Relaxed structures: Cs2TaCl6

In Cs2TaCl6, one Ta atom in 4 was replaced by Nb, Sb or Bi. All runs used one cell of 36 atoms, in which the atoms and the lattice relaxed.

Cs2TaCl6 (Fm-3m), relaxed in r2SCAN (VASP):
{"group": "Fm-3m", "cell": {"a": 10.358}, "sites": [["Cl", "24e", 0, 0, 0.2329], ["Cs", "8c", 0.25, 0.25, 0.25], ["Ta", "4a", 0, 0, 0]]}

Nb substituting for Ta in Cs2TaCl6 (Fm-3m), 1 in 4, relaxed in r2SCAN (VASP):
{"group": "Pm-3m", "cell": {"a": 10.362}, "sites": [["Cl", "6e", 0, 0, 0.2358], ["Cl", "6f", 0.2323, 0.5, 0.5], ["Cl", "12h", 0, 0.2678, 0.5], ["Cs", "8g", 0.2471, 0.2471, 0.2471], ["Nb", "1a", 0, 0, 0], ["Ta", "3c", 0, 0.5, 0.5]]}

Nb substituting for Ta in Cs2TaCl6 (Fm-3m), 1 in 4, relaxed in PBE (VASP):
{"group": "Pm-3m", "cell": {"a": 10.625}, "sites": [["Cl", "6e", 0, 0, 0.2308], ["Cl", "6f", 0.2274, 0.5, 0.5], ["Cl", "12h", 0, 0.2724, 0.5], ["Cs", "8g", 0.246, 0.246, 0.246], ["Nb", "1a", 0, 0, 0], ["Ta", "3c", 0, 0.5, 0.5]]}

Sb substituting for Ta in Cs2TaCl6 (Fm-3m), 1 in 4, relaxed in r2SCAN (VASP):
{"group": "Pm-3m", "cell": {"a": 10.437}, "sites": [["Cl", "6e", 0, 0, 0.2548], ["Cl", "6f", 0.2303, 0.5, 0.5], ["Cl", "12h", 0, 0.2708, 0.5], ["Cs", "8g", 0.2437, 0.2437, 0.2437], ["Sb", "1a", 0, 0, 0], ["Ta", "3c", 0, 0.5, 0.5]]}

Sb substituting for Ta in Cs2TaCl6 (Fm-3m), 1 in 4, relaxed in PBE (VASP):
{"group": "Pm-3m", "cell": {"a": 10.73}, "sites": [["Cl", "6e", 0, 0, 0.2496], ["Cl", "6f", 0.2245, 0.5, 0.5], ["Cl", "12h", 0, 0.2757, 0.5], ["Cs", "8g", 0.2407, 0.2407, 0.2407], ["Sb", "1a", 0, 0, 0], ["Ta", "3c", 0, 0.5, 0.5]]}

Bi substituting for Ta in Cs2TaCl6 (Fm-3m), 1 in 4, relaxed in r2SCAN (VASP):
{"group": "Pm-3m", "cell": {"a": 10.457}, "sites": [["Bi", "1a", 0, 0, 0], ["Cl", "6e", 0, 0, 0.2596], ["Cl", "6f", 0.23, 0.5, 0.5], ["Cl", "12h", 0, 0.2713, 0.5], ["Cs", "8g", 0.2443, 0.2443, 0.2443], ["Ta", "3c", 0, 0.5, 0.5]]}

Bi substituting for Ta in Cs2TaCl6 (Fm-3m), 1 in 4, relaxed in PBE (VASP):
{"group": "Pm-3m", "cell": {"a": 10.749}, "sites": [["Bi", "1a", 0, 0, 0], ["Cl", "6e", 0, 0, 0.2543], ["Cl", "6f", 0.2242, 0.5, 0.5], ["Cl", "12h", 0, 0.2762, 0.5], ["Cs", "8g", 0.2413, 0.2413, 0.2413], ["Ta", "3c", 0, 0.5, 0.5]]}
